Relaxed structures: TiSe2

In TiSe2, one Ti atom in 12 was replaced by Nb, In or Ta. All runs used one cell of 36 atoms, in which the atoms and the lattice relaxed.

TiSe2 (C2/m), relaxed in r2SCAN+D3(BJ):
{"group": "C2/m", "cell": {"a": 6.122, "b": 3.532, "c": 6.562, "beta": 108.14}, "sites": [["Se", "4i", 0.2483, 0.5, 0.2443], ["Ti", "2a", 0, 0, 0]]}

TiSe2 (C2/m), relaxed in rVV10:
{"group": "C2/m", "cell": {"a": 6.196, "b": 3.569, "c": 6.616, "beta": 108.24}, "sites": [["Se", "4i", 0.2496, 0.5, 0.2475], ["Ti", "2a", 0, 0, 0]]}

Nb substituting for Ti in TiSe2 (C2/m), 1 in 12, relaxed in r2SCAN+D3(BJ):
{"group": "C2/m", "cell": {"a": 16.097, "b": 10.583, "c": 12.224, "beta": 129.08}, "sites": [["Nb", "2a", 0, 0, 0], ["Se", "4i", 0.1222, 0, 0.4348], ["Se", "4i", 0.1224, 0.5, 0.1853], ["Se", "4i", 0.1226, 0.5, 0.6845], ["Se", "4i", 0.1241, 0, 0.9345], ["Se", "8j", 0.1222, 0.3334, 0.4348], ["Se", "8j", 0.1223, 0.1666, 0.6849], ["Se", "8j", 0.1224, 0.3332, 0.9349], ["Se", "8j", 0.1243, 0.1687, 0.1876], ["Ti", "2c", 0, 0, 0.5], ["Ti", "4g", 0, 0.3345, 0], ["Ti", "4h", 0, 0.3337, 0.5], ["Ti", "4i", 0.0007, 0.5, 0.7507], ["Ti", "8j", 0, 0.1675, 0.7486]]}

Nb substituting for Ti in TiSe2 (C2/m), 1 in 12, relaxed in rVV10:
{"group": "C2/m", "cell": {"a": 16.252, "b": 10.7, "c": 12.375, "beta": 129.18}, "sites": [["Nb", "2a", 0, 0, 0], ["Se", "4i", 0.1237, 0, 0.436], ["Se", "4i", 0.1239, 0.5, 0.1865], ["Se", "4i", 0.124, 0.5, 0.6857], ["Se", "4i", 0.1257, 0, 0.9357], ["Se", "8j", 0.1237, 0.3334, 0.436], ["Se", "8j", 0.1238, 0.3332, 0.9361], ["Se", "8j", 0.1238, 0.1666, 0.6861], ["Se", "8j", 0.1258, 0.1689, 0.1889], ["Ti", "2c", 0, 0, 0.5], ["Ti", "4g", 0, 0.3343, 0], ["Ti", "4h", 0, 0.3338, 0.5], ["Ti", "4i", 0.0006, 0.5, 0.7508], ["Ti", "8j", 0.0001, 0.1674, 0.7487]]}

In substituting for Ti in TiSe2 (C2/m), 1 in 12, relaxed in r2SCAN+D3(BJ):
{"group": "C2/m", "cell": {"a": 16.191, "b": 10.673, "c": 12.325, "beta": 129.53}, "sites": [["In", "2a", 0, 0, 0], ["Se", "4i", 0.1206, 0.5, 0.1852], ["Se", "4i", 0.1212, 0, 0.4345], ["Se", "4i", 0.123, 0.5, 0.6866], ["Se", "4i", 0.1272, 0, 0.9256], ["Se", "8j", 0.1207, 0.3361, 0.4354], ["Se", "8j", 0.1217, 0.1676, 0.6821], ["Se", "8j", 0.1221, 0.3322, 0.9355], ["Se", "8j", 0.1259, 0.1782, 0.1953], ["Ti", "2c", 0, 0, 0.5], ["Ti", "4g", 0, 0.3368, 0], ["Ti", "4h", 0, 0.3309, 0.5], ["Ti", "4i", 0.0028, 0.5, 0.7486], ["Ti", "8j", 0.0001, 0.1667, 0.7511]]}

In substituting for Ti in TiSe2 (C2/m), 1 in 12, relaxed in rVV10:
{"group": "C2/m", "cell": {"a": 16.332, "b": 10.822, "c": 12.498, "beta": 129.91}, "sites": [["In", "2a", 0, 0, 0], ["Se", "4i", 0.1226, 0.5, 0.187], ["Se", "4i", 0.1227, 0, 0.4359], ["Se", "4i", 0.1254, 0.5, 0.6887], ["Se", "4i", 0.1297, 0, 0.9257], ["Se", "8j", 0.1222, 0.3368, 0.437], ["Se", "8j", 0.1236, 0.1675, 0.6833], ["Se", "8j", 0.1237, 0.3317, 0.9371], ["Se", "8j", 0.1278, 0.1795, 0.1979], ["Ti", "2c", 0, 0, 0.5], ["Ti", "4g", 0, 0.3391, 0], ["Ti", "4h", 0, 0.329, 0.5], ["Ti", "4i", 0.0044, 0.5, 0.7473], ["Ti", "8j", 0, 0.1668, 0.7516]]}

Ta substituting for Ti in TiSe2 (C2/m), 1 in 12, relaxed in r2SCAN+D3(BJ):
{"group": "C2/m", "cell": {"a": 16.104, "b": 10.59, "c": 12.229, "beta": 129.12}, "sites": [["Se", "4i", 0.1222, 0, 0.4351], ["Se", "4i", 0.1225, 0.5, 0.1855], ["Se", "4i", 0.1226, 0.5, 0.6845], ["Se", "4i", 0.1234, 0, 0.9349], ["Se", "8j", 0.1223, 0.3334, 0.9348], ["Se", "8j", 0.1223, 0.3334, 0.435], ["Se", "8j", 0.1225, 0.1667, 0.6852], ["Se", "8j", 0.1236, 0.1678, 0.1866], ["Ta", "2a", 0, 0, 0], ["Ti", "2c", 0, 0, 0.5], ["Ti", "4g", 0, 0.3351, 0], ["Ti", "4h", 0, 0.3343, 0.5], ["Ti", "4i", 0.0009, 0.5, 0.7512], ["Ti", "8j", 0.0001, 0.1681, 0.7475]]}

Ta substituting for Ti in TiSe2 (C2/m), 1 in 12, relaxed in rVV10:
{"group": "C2/m", "cell": {"a": 16.258, "b": 10.711, "c": 12.382, "beta": 129.23}, "sites": [["Se", "4i", 0.1236, 0, 0.4363], ["Se", "4i", 0.124, 0.5, 0.1868], ["Se", "4i", 0.1241, 0.5, 0.6856], ["Se", "4i", 0.1249, 0, 0.9358], ["Se", "8j", 0.1237, 0.3333, 0.4361], ["Se", "8j", 0.1238, 0.3334, 0.9361], ["Se", "8j", 0.124, 0.1667, 0.6864], ["Se", "8j", 0.1251, 0.1681, 0.1879], ["Ta", "2a", 0, 0, 0], ["Ti", "2c", 0, 0, 0.5], ["Ti", "4g", 0, 0.3349, 0], ["Ti", "4h", 0, 0.3346, 0.5], ["Ti", "4i", 0.001, 0.5, 0.7516], ["Ti", "8j", 0.0001, 0.1681, 0.7472]]}
